Relaxed structures: WSi2

Biaxial strain was applied to WSi2 in the (001) plane. Positive strain is tensile. The atoms and the rest of the lattice relaxed, so that the only stress is the imposed one.

WSi2 (I4/mmm), -2% biaxial strain in the (001) plane, relaxed in PBE (Quantum ESPRESSO):
{"group": "I4/mmm", "cell": {"a": 3.164, "c": 7.927}, "sites": [["Si", "4e", 0, 0, 0.334], ["W", "2a", 0, 0, 0]]}

WSi2 (I4/mmm), -1% biaxial strain in the (001) plane, relaxed in PBE (Quantum ESPRESSO):
{"group": "I4/mmm", "cell": {"a": 3.196, "c": 7.895}, "sites": [["Si", "4e", 0, 0, 0.3343], ["W", "2a", 0, 0, 0]]}

WSi2 (I4/mmm), +1% biaxial strain in the (001) plane, relaxed in PBE (Quantum ESPRESSO):
{"group": "I4/mmm", "cell": {"a": 3.261, "c": 7.841}, "sites": [["Si", "4e", 0, 0, 0.3347], ["W", "2a", 0, 0, 0]]}

WSi2 (I4/mmm), +2% biaxial strain in the (001) plane, relaxed in PBE (Quantum ESPRESSO):
{"group": "I4/mmm", "cell": {"a": 3.293, "c": 7.817}, "sites": [["Si", "4e", 0, 0, 0.335], ["W", "2a", 0, 0, 0]]}

WSi2 (I4/mmm), +2% biaxial strain in the (001) plane, other dimensions held, relaxed in PBE (Quantum ESPRESSO):
{"group": "I4/mmm", "cell": {"a": 3.293, "c": 7.866}, "sites": [["Si", "4e", 0, 0, 0.3351], ["W", "2a", 0, 0, 0]]}
